Relaxed structures: LiPSe2

In strained LiPSe2, one Se atom in 16 (2-fold site) was replaced by As or I. All runs used one cell of 32 atoms, in which the atoms and the lattice normal to the strained plane relaxed.

LiPSe2 (Cc), under +2.4% of biaxial strain in the (100) plane (on the ordered crystal's own axes), relaxed in PBE (VASP):
{"group": "Cc", "cell": {"a": 12.265, "b": 5.703, "c": 5.667, "beta": 112.51}, "sites": [["Li", "4a", 0.0028, 0.2786, 0.4935], ["P", "4a", 0.2106, 0.2048, 0.1512], ["Se", "4a", 0.0142, 0.2309, 0.0134], ["Se", "4a", 0.2539, 0.1928, 0.7766]]}

As substituting for Se (2-fold site) in LiPSe2 (Cc), under +2.4% of biaxial strain in the (100) plane (on the ordered crystal's own axes), 1 in 16, spin-polarized, relaxed in PBE (VASP):
32
Lattice="5.7031 5.6672 0.0351 -5.7028 5.6672 0.0076 0.0274 -4.7219 11.3425" pbc="T T T"
Li -1.549 5.646 0.046
Se -1.364 2.838 0.138
Li 4.056 5.58 0.051
Li 1.521 8.369 0.07
Se 1.31 5.611 0.166
Se -4.379 5.705 0.166
Se -1.34 8.507 0.191
P -1.041 2.655 2.34
P 1.169 5.531 2.426
P -4.53 5.557 2.387
P -1.204 8.389 2.426
Se -1.112 0.385 2.858
Se -1.087 6.072 2.91
Se 1.073 8.898 2.899
As 1.085 3.25 3.074
Li -1.243 0.439 5.704
Li -4.435 3.264 5.697
Li -1.229 6.091 5.715
Se 1.573 0.474 5.84
Li 1.315 3.23 5.83
Se -1.467 3.302 5.844
Se 4.202 3.323 5.885
Se 1.569 6.163 5.87
P 1.707 0.323 8.067
P -1.659 3.161 8.07
P 4.04 3.159 8.109
P 1.708 6.011 8.094
Se -1.728 0.839 8.561
Se 3.972 0.83 8.573
Se -3.93 3.665 8.55
Se 1.771 3.677 8.584
Li 1.583 -1.903 11.34

I substituting for Se (2-fold site) in LiPSe2 (Cc), under +2.4% of biaxial strain in the (100) plane (on the ordered crystal's own axes), 1 in 16, spin-polarized, relaxed in PBE (VASP):
32
Lattice="5.7032 5.6664 -0.0037 -5.7029 5.6674 -0.0955 0.0918 -4.8648 11.409" pbc="T T T"
Li 4.067 5.626 0
Li -1.586 5.68 0.018
Se -4.398 5.741 0.091
Se 1.314 5.798 0.139
Se -1.364 8.533 0.112
Se -1.405 2.83 0.157
P -4.644 5.64 2.294
P -1.181 8.416 2.345
P -1.526 2.602 2.357
P 1.188 6.039 2.358
Se 1.303 8.575 2.702
Se -1.275 0.272 2.79
Se -1.143 6.083 2.791
I 1.4 2.971 2.942
Li -4.281 3.071 5.567
Li -1.2 5.987 5.612
Li -1.228 0.297 5.655
Li 1.409 3.083 5.842
Se -1.401 3.171 5.828
Se 1.638 5.99 5.81
Se 1.635 0.32 5.857
Se 4.311 3.179 5.884
P 1.77 5.883 8.038
P 1.767 0.198 8.082
P -1.589 3.041 8.052
P 4.131 3.039 8.106
Se -3.864 3.549 8.511
Se -1.67 0.721 8.555
Se 4.034 0.71 8.585
Se 1.851 3.563 8.56
Li 1.569 3.693 11.341
Li 1.648 -1.971 11.388
